Relaxed structures: GeS

In GeS, a fraction x of the S atoms was replaced by Te. Every composition used one cell of 8 atoms with 4 of these sites, and the atoms and the lattice relaxed.

Ge4TeS3 (Pm-3m), unstable to distortion according to a learned potential, relaxed in PBEsol (GPAW):
{"group": "Pm-3m", "cell": {"a": 5.51}, "sites": [["Ge", "1a", 0, 0, 0], ["Ge", "3c", 0, 0.5, 0.5], ["S", "3d", 0, 0, 0.5], ["Te", "1b", 0.5, 0.5, 0.5]]}

Ge2TeS (P4/mmm), relaxed in PBEsol (GPAW):
{"group": "P4/mmm", "cell": {"a": 3.998, "c": 5.653}, "sites": [["Ge", "1a", 0, 0, 0], ["Ge", "1d", 0.5, 0.5, 0.5], ["S", "1c", 0.5, 0.5, 0], ["Te", "1b", 0, 0, 0.5]]}

Ge4Te3S (Pm-3m), unstable to distortion according to a learned potential, relaxed in PBEsol (GPAW):
{"group": "Pm-3m", "cell": {"a": 5.778}, "sites": [["Ge", "1b", 0.5, 0.5, 0.5], ["Ge", "3d", 0, 0, 0.5], ["S", "1a", 0, 0, 0], ["Te", "3c", 0, 0.5, 0.5]]}
